Relaxed structures: K2TlGaBr6

In K2TlGaBr6, every Ga atom was replaced by Al, Sc or Sb. Each began in the structure of K2TlGaBr6, and the atoms and the lattice relaxed within its symmetry.

K2TlGaBr6 (Fm-3m), unstable to distortion according to a learned potential, relaxed in PBEsol (GPAW):
{"group": "Fm-3m", "cell": {"a": 11.12}, "sites": [["Br", "24e", 0, 0, 0.2283], ["Ga", "4a", 0, 0, 0], ["K", "8c", 0.25, 0.25, 0.25], ["Tl", "4b", 0, 0, 0.5]]}

K2TlGaBr6 (Fm-3m), unstable to distortion according to a learned potential, relaxed in PBE (CP2K):
{"group": "Fm-3m", "cell": {"a": 11.446}, "sites": [["Br", "24e", 0, 0, 0.2255], ["Ga", "4a", 0, 0, 0], ["K", "8c", 0.25, 0.25, 0.25], ["Tl", "4b", 0, 0, 0.5]]}

K2TlAlBr6 (Fm-3m), unstable to distortion according to a learned potential, relaxed in PBEsol (GPAW):
{"group": "Fm-3m", "cell": {"a": 11.099}, "sites": [["Al", "4a", 0, 0, 0], ["Br", "24e", 0, 0, 0.2251], ["K", "8c", 0.25, 0.25, 0.25], ["Tl", "4b", 0, 0, 0.5]]}

K2TlAlBr6 (Fm-3m), unstable to distortion according to a learned potential, relaxed in PBE (CP2K):
{"group": "Fm-3m", "cell": {"a": 11.4}, "sites": [["Al", "4a", 0, 0, 0], ["Br", "24e", 0, 0, 0.2221], ["K", "8c", 0.25, 0.25, 0.25], ["Tl", "4b", 0, 0, 0.5]]}

K2TlScBr6 (Fm-3m), unstable to distortion according to a learned potential, relaxed in PBEsol (GPAW):
{"group": "Fm-3m", "cell": {"a": 11.381}, "sites": [["Br", "24e", 0, 0, 0.23], ["K", "8c", 0.25, 0.25, 0.25], ["Sc", "4a", 0, 0, 0], ["Tl", "4b", 0, 0, 0.5]]}

K2TlScBr6 (Fm-3m), unstable to distortion according to a learned potential, relaxed in PBE (CP2K):
{"group": "Fm-3m", "cell": {"a": 11.675}, "sites": [["Br", "24e", 0, 0, 0.2274], ["K", "8c", 0.25, 0.25, 0.25], ["Sc", "4a", 0, 0, 0], ["Tl", "4b", 0, 0, 0.5]]}

K2TlSbBr6 (Fm-3m), unstable to distortion according to a learned potential, relaxed in PBEsol (GPAW):
{"group": "Fm-3m", "cell": {"a": 11.588}, "sites": [["Br", "24e", 0, 0, 0.2391], ["K", "8c", 0.25, 0.25, 0.25], ["Sb", "4a", 0, 0, 0], ["Tl", "4b", 0, 0, 0.5]]}

K2TlSbBr6 (Fm-3m), unstable to distortion according to a learned potential, relaxed in PBE (CP2K):
{"group": "Fm-3m", "cell": {"a": 11.96}, "sites": [["Br", "24e", 0, 0, 0.237], ["K", "8c", 0.25, 0.25, 0.25], ["Sb", "4a", 0, 0, 0], ["Tl", "4b", 0, 0, 0.5]]}

K2TlScBr6 (Fm-3m), held on the lattice of K2TlGaBr6, relaxed in PBEsol (GPAW):
{"group": "Fm-3m", "cell": {"a": 11.121}, "sites": [["Br", "24e", 0, 0, 0.2325], ["K", "8c", 0.25, 0.25, 0.25], ["Sc", "4a", 0, 0, 0], ["Tl", "4b", 0, 0, 0.5]]}

K2TlScBr6 (Fm-3m), held on the lattice of K2TlGaBr6, relaxed in PBE (CP2K):
{"group": "Fm-3m", "cell": {"a": 11.446}, "sites": [["Br", "24e", 0, 0, 0.2296], ["K", "8c", 0.25, 0.25, 0.25], ["Sc", "4a", 0, 0, 0], ["Tl", "4b", 0, 0, 0.5]]}
